Relaxed structures: MgCdZn6O8

One point defect at a time was put into MgCdZn6O8: O vacancy (site 3 of 4); Zn vacancy (site 2 of 2); Cd-on-Zn antisite (site 2 of 2). The perfect cell has 32 atoms. Its lattice was held, and the atoms relaxed.

MgCdZn6O8 (P3m1), relaxed in r2SCAN+D3(BJ):
{"group": "P3m1", "cell": {"a": 6.553, "c": 5.24}, "sites": [["Cd", "1b", "1/3", "2/3", 0.0019], ["Mg", "1a", 0, 0, 0.4989], ["O", "1a", 0, 0, 0.8779], ["O", "1b", "1/3", "2/3", 0.4222], ["O", "3d", 0.3296, 0.1648, 0.3776], ["O", "3d", 0.5127, 0.0254, 0.8718], ["Zn", "3d", 0.3316, 0.1658, 0.0001], ["Zn", "3d", 0.5048, 0.0095, 0.4977]]}

A neutral O vacancy (site 3 of 4) in MgCdZn6O8 (P3m1), 32-atom cell, relaxed in r2SCAN:
{"group": "P3m1", "cell": {"a": 6.573, "c": 10.522}, "sites": [["Cd", "1b", "1/3", "2/3", 0.0013], ["Cd", "1b", "1/3", "2/3", 0.5005], ["Mg", "1a", 0, 0, 0.2407], ["Mg", "1a", 0, 0, 0.7507], ["O", "1a", 0, 0, 0.9412], ["O", "1b", "1/3", "2/3", 0.2122], ["O", "1b", "1/3", "2/3", 0.7108], ["O", "3d", 0.3285, 0.1642, 0.6882], ["O", "3d", 0.331, 0.1655, 0.1892], ["O", "3d", 0.5123, 0.0246, 0.9349], ["O", "3d", 0.5147, 0.0295, 0.4392], ["Zn", "3d", 0.3114, 0.1557, 0.4985], ["Zn", "3d", 0.3342, 0.1671, 0.9991], ["Zn", "3d", 0.5047, 0.0094, 0.2525], ["Zn", "3d", 0.5048, 0.0096, 0.7468]]}

A neutral O vacancy (site 3 of 4) in MgCdZn6O8 (P3m1), 32-atom cell, relaxed in PBEsol:
{"group": "P3m1", "cell": {"a": 6.562, "c": 10.529}, "sites": [["Cd", "1b", "1/3", "2/3", 0.0014], ["Cd", "1b", "1/3", "2/3", 0.5007], ["Mg", "1a", 0, 0, 0.2419], ["Mg", "1a", 0, 0, 0.7511], ["O", "1a", 0, 0, 0.9419], ["O", "1b", "1/3", "2/3", 0.2111], ["O", "1b", "1/3", "2/3", 0.7101], ["O", "3d", 0.3291, 0.1646, 0.6878], ["O", "3d", 0.332, 0.166, 0.1892], ["O", "3d", 0.5121, 0.0242, 0.9346], ["O", "3d", 0.5144, 0.0289, 0.4388], ["Zn", "3d", 0.3121, 0.156, 0.4988], ["Zn", "3d", 0.3342, 0.1671, 0.9997], ["Zn", "3d", 0.5045, 0.0089, 0.2523], ["Zn", "3d", 0.5047, 0.0094, 0.7469]]}

A neutral O vacancy (site 3 of 4) in MgCdZn6O8 (P3m1), 32-atom cell, relaxed in r2SCAN+D3(BJ):
{"group": "P3m1", "cell": {"a": 6.553, "c": 10.481}, "sites": [["Cd", "1b", "1/3", "2/3", 0.0011], ["Cd", "1b", "1/3", "2/3", 0.5006], ["Mg", "1a", 0, 0, 0.242], ["Mg", "1a", 0, 0, 0.7508], ["O", "1a", 0, 0, 0.9412], ["O", "1b", "1/3", "2/3", 0.2123], ["O", "1b", "1/3", "2/3", 0.7112], ["O", "3d", 0.328, 0.164, 0.6878], ["O", "3d", 0.3307, 0.1653, 0.1895], ["O", "3d", 0.5124, 0.0249, 0.9348], ["O", "3d", 0.5149, 0.0299, 0.4395], ["Zn", "3d", 0.3092, 0.1546, 0.4979], ["Zn", "3d", 0.3339, 0.1669, 0.9993], ["Zn", "3d", 0.5047, 0.0094, 0.2525], ["Zn", "3d", 0.505, 0.0099, 0.7464]]}

A neutral Zn vacancy (site 2 of 2) in MgCdZn6O8 (P3m1), 32-atom cell, spin-polarized, relaxed in r2SCAN:
31
Lattice="6.5734 0 0 -3.2867 5.6927 0 0 0 10.5217" pbc="T T T"
Zn -1.622 2.845 0.022
Zn 1.622 2.845 0.022
Cd 3.287 5.662 0.002
O 1.648 2.816 1.993
O 4.925 2.816 1.993
O 0 5.683 2.189
O 3.287 5.656 2.205
Zn 0 1.911 2.617
Mg 3.287 1.886 2.601
Zn -1.583 4.704 2.607
Zn 1.583 4.704 2.607
O 3.287 1.906 4.617
O 0 2.016 4.583
O -1.529 4.656 4.593
O 1.529 4.656 4.593
Zn 3.287 0.01 5.218
Zn 1.646 2.827 5.252
Zn 4.928 2.827 5.252
Cd 3.287 5.675 5.285
O 3.287 0.05 7.22
O -1.641 2.851 7.23
O 1.641 2.851 7.23
O 0 0 7.492
Mg 3.287 1.938 7.879
Zn 0 1.954 7.881
Zn -1.566 4.736 7.882
Zn 1.566 4.736 7.882
O 3.287 2.205 9.837
O -1.555 4.615 9.812
O 1.555 4.615 9.812
O 0 2.016 9.859

A neutral Zn vacancy (site 2 of 2) in MgCdZn6O8 (P3m1), 32-atom cell, spin-polarized, relaxed in PBEsol:
31
Lattice="6.5618 0 0 -3.2809 5.6827 0 0 0 10.5288" pbc="T T T"
Zn -1.636 2.851 0.005
Zn 1.636 2.851 0.005
O 1.64 2.824 1.986
O 4.921 2.824 1.986
O 0 5.677 2.217
O 3.281 5.656 2.201
Zn 0 1.919 2.607
Mg 3.281 1.89 2.6
Zn -1.58 4.704 2.601
Zn 1.58 4.704 2.601
O 3.281 1.903 4.631
O 0 2.018 4.577
O -1.535 4.647 4.594
O 1.535 4.647 4.594
Zn 3.281 0.003 5.22
Zn 1.645 2.823 5.265
Zn 4.917 2.823 5.265
Cd 3.281 5.673 5.289
O 3.281 0.026 7.213
O -1.638 2.839 7.235
O 1.638 2.839 7.235
O 0 0.002 7.478
Zn 0 1.949 7.892
Mg 3.281 1.911 7.902
Zn -1.567 4.721 7.905
Zn 1.567 4.721 7.905
O -1.565 4.617 9.818
O 1.565 4.617 9.818
O 0 2.02 9.868
O 3.281 2.141 9.864
Cd 3.281 5.653 10.523

A neutral Zn vacancy (site 2 of 2) in MgCdZn6O8 (P3m1), 32-atom cell, spin-polarized, relaxed in r2SCAN+D3(BJ):
31
Lattice="6.5527 0 0 -3.2764 5.6748 0 0 0 10.4806" pbc="T T T"
Zn -1.616 2.837 0.021
Zn 1.616 2.837 0.021
O 1.642 2.805 1.987
O 4.911 2.805 1.987
O 3.276 5.636 2.196
O 0 5.665 2.16
Zn 0 1.901 2.608
Mg 3.276 1.877 2.582
Zn -1.576 4.689 2.59
Zn 1.576 4.689 2.59
O 3.276 1.9 4.593
O 0 2.005 4.57
O -1.523 4.641 4.571
O 1.523 4.641 4.571
Zn 3.276 0.011 5.197
Zn 1.643 2.817 5.23
Zn 4.91 2.817 5.23
Cd 3.276 5.651 5.271
O 3.276 0.054 7.19
O -1.638 2.845 7.203
O 1.638 2.845 7.203
O 3.276 5.672 7.472
Zn 0 1.949 7.847
Mg 3.276 1.932 7.854
Zn -1.556 4.722 7.858
Zn 1.556 4.722 7.858
O 0 2.009 9.819
O 3.276 2.196 9.804
O -1.532 4.61 9.785
O 1.532 4.61 9.785
Cd 3.276 5.64 10.477

A neutral Cd-on-Zn antisite (site 2 of 2) in MgCdZn6O8 (P3m1), 32-atom cell, relaxed in r2SCAN:
32
Lattice="6.5734 0 0 -3.2867 5.6927 0 0 0 10.5217" pbc="T T T"
Cd 3.287 0.013 0.029
Zn 1.657 2.826 0.001
Zn 4.916 2.826 0.001
Cd 3.287 5.676 0.02
O 1.67 2.838 1.987
O 4.904 2.838 1.987
O 3.287 0.023 2.195
O 3.287 5.685 2.225
Zn 0 1.951 2.592
Mg 3.287 1.923 2.685
Zn -1.617 4.7 2.674
Zn 1.617 4.7 2.674
O 0 2.063 4.545
O -1.531 4.675 4.627
O 1.531 4.675 4.627
O 3.287 1.913 4.658
Cd 0 0.042 5.261
Zn 3.287 0.014 5.26
Zn -1.638 2.84 5.264
Zn 1.638 2.84 5.264
O 3.287 0.025 7.248
O 1.642 2.826 7.225
O 4.931 2.826 7.225
O 0 0.024 7.447
Mg 3.287 1.921 7.833
Zn -1.615 4.714 7.818
Zn 1.615 4.714 7.818
Zn 0 1.955 7.901
O 3.287 2.023 9.795
O -1.628 4.588 9.757
O 1.628 4.588 9.757
O 0 2.025 9.87

A neutral Cd-on-Zn antisite (site 2 of 2) in MgCdZn6O8 (P3m1), 32-atom cell, relaxed in PBEsol:
32
Lattice="6.5618 0 0 -3.2809 5.6827 0 0 0 10.5288" pbc="T T T"
Cd 3.281 0.014 0.034
Zn 1.652 2.824 0.005
Zn 4.909 2.824 0.005
Cd 3.281 5.671 0.023
O 1.661 2.835 1.986
O 4.9 2.835 1.986
O 3.281 0.018 2.192
O 3.281 5.675 2.218
Zn 0 1.946 2.595
Mg 3.281 1.92 2.688
Zn -1.615 4.692 2.673
Zn 1.615 4.692 2.673
O 0 2.054 4.548
O -1.53 4.666 4.625
O 1.53 4.666 4.625
O 3.281 1.907 4.667
Cd 0 0.037 5.268
Zn 3.281 0.011 5.265
Zn -1.634 2.833 5.271
Zn 1.634 2.833 5.271
O 3.281 0.019 7.249
O 1.635 2.824 7.229
O 4.926 2.824 7.229
O 0 0.023 7.447
Mg 3.281 1.917 7.842
Zn -1.611 4.706 7.825
Zn 1.611 4.706 7.825
Zn 0 1.951 7.904
O 3.281 2.02 9.81
O -1.627 4.585 9.764
O 1.627 4.585 9.764
O 0 2.022 9.871

A neutral Cd-on-Zn antisite (site 2 of 2) in MgCdZn6O8 (P3m1), 32-atom cell, relaxed in r2SCAN+D3(BJ):
32
Lattice="6.5527 0 0 -3.2764 5.6748 0 0 0 10.4806" pbc="T T T"
Cd 3.276 0.014 0.03
Zn 1.653 2.815 0.001
Zn 4.9 2.815 0.001
Cd 3.276 5.655 0.02
O 1.666 2.829 1.98
O 4.887 2.829 1.98
O 3.276 0.024 2.19
O 3.276 5.667 2.219
Zn 0 1.945 2.578
Mg 3.276 1.918 2.675
Zn -1.612 4.685 2.663
Zn 1.612 4.685 2.663
O 0 2.06 4.525
O 3.276 1.908 4.64
O -1.527 4.661 4.611
O 1.527 4.661 4.611
Cd 0 0.045 5.241
Zn 3.276 0.016 5.238
Zn -1.633 2.83 5.243
Zn 1.633 2.83 5.243
O 3.276 0.026 7.22
O 1.637 2.816 7.197
O 4.916 2.816 7.197
O 0 0.024 7.422
Mg 3.276 1.915 7.8
Zn -1.609 4.699 7.784
Zn 1.609 4.699 7.784
Zn 0 1.95 7.871
O -1.622 4.572 9.718
O 1.622 4.572 9.718
O 0 2.017 9.834
O 3.276 2.017 9.754
